Relaxed structures: CoNi2Si6

Films of CoNi2Si6 with (11-20) faces were cut to different thicknesses. Each has the bulk's composition, and bare surfaces. Indices refer to the conventional cell of the ordered crystal (P-3m1). On the cubic axes of the simpler crystal in which Co and Ni aren't told apart, (11-20) is of the type {110}. The in-plane lattice was held at the bulk's, and all atoms relaxed.

The (11-20) surface of CoNi2Si6 (P-3m1), 3.8 Å film, relaxed in PBEsol (VASP):
18
Lattice="9.3291 0 0 0 6.5209 0 0 0 14.8826" pbc="T T F"
Ni 7.781 1.076 6.416
Ni 1.548 5.445 6.416
Co 4.665 3.26 6.452
Si 5.403 1.054 6.57
Si 0.824 1.163 6.556
Si 2.336 3.207 6.561
Si 6.993 3.314 6.561
Si 8.505 5.358 6.556
Si 3.926 5.467 6.57
Si 6.993 0.053 8.322
Si 8.505 2.098 8.326
Si 3.926 2.207 8.313
Si 5.403 4.314 8.313
Si 0.824 4.423 8.326
Si 2.336 6.468 8.322
Co 4.665 0 8.431
Ni 1.548 2.184 8.467
Ni 7.781 4.336 8.467

The (11-20) surface of CoNi2Si6 (P-3m1), 5.6 Å film, relaxed in PBEsol (VASP):
27
Lattice="9.3291 0 0 0 6.5209 0 0 0 16.7652" pbc="T T F"
Si 0.822 1.143 6.408
Si 8.507 5.377 6.408
Si 5.424 1.083 6.52
Ni 7.784 1.093 6.525
Si 2.33 3.192 6.457
Co 4.665 3.26 6.524
Si 7 3.329 6.457
Ni 1.546 5.428 6.525
Si 3.906 5.438 6.52
Si 2.353 0.009 8.383
Co 4.665 0 8.383
Ni 1.528 2.159 8.383
Si 3.895 2.199 8.383
Si 8.544 2.174 8.383
Si 0.785 4.347 8.383
Si 5.434 4.321 8.383
Ni 7.801 4.361 8.383
Si 6.976 6.512 8.383
Si 5.424 1.083 10.245
Ni 7.784 1.093 10.241
Co 4.665 3.26 10.241
Ni 1.546 5.428 10.241
Si 3.906 5.438 10.245
Si 2.33 3.192 10.308
Si 7 3.329 10.308
Si 0.822 1.143 10.358
Si 8.507 5.377 10.358

The (11-20) surface of CoNi2Si6 (P-3m1), 7.5 Å film, relaxed in PBEsol (VASP):
36
Lattice="9.3291 0 0 0 6.5209 0 0 0 18.6478" pbc="T T F"
Ni 7.774 1.077 6.449
Ni 1.555 5.444 6.449
Si 5.383 1.045 6.483
Si 0.842 1.169 6.457
Si 2.33 3.19 6.483
Co 4.665 3.26 6.47
Si 6.999 3.331 6.483
Si 8.487 5.352 6.457
Si 3.946 5.476 6.483
Si 2.376 0.007 8.308
Si 3.926 2.192 8.33
Si 8.543 2.162 8.292
Si 5.403 4.329 8.33
Si 0.786 4.359 8.292
Si 6.953 6.514 8.308
Co 4.665 0 8.438
Ni 1.543 2.178 8.48
Ni 7.786 4.343 8.48
Ni 7.786 1.083 10.168
Co 4.665 3.26 10.209
Ni 1.543 5.438 10.168
Si 5.403 1.069 10.318
Si 2.376 3.268 10.34
Si 6.953 3.253 10.34
Si 3.926 5.452 10.318
Si 0.786 1.099 10.356
Si 8.543 5.422 10.356
Co 4.665 0 12.178
Si 6.999 0.07 12.165
Si 8.487 2.092 12.191
Ni 1.555 2.184 12.199
Si 3.946 2.216 12.165
Si 5.383 4.305 12.165
Ni 7.774 4.337 12.199
Si 0.842 4.429 12.191
Si 2.33 6.451 12.165
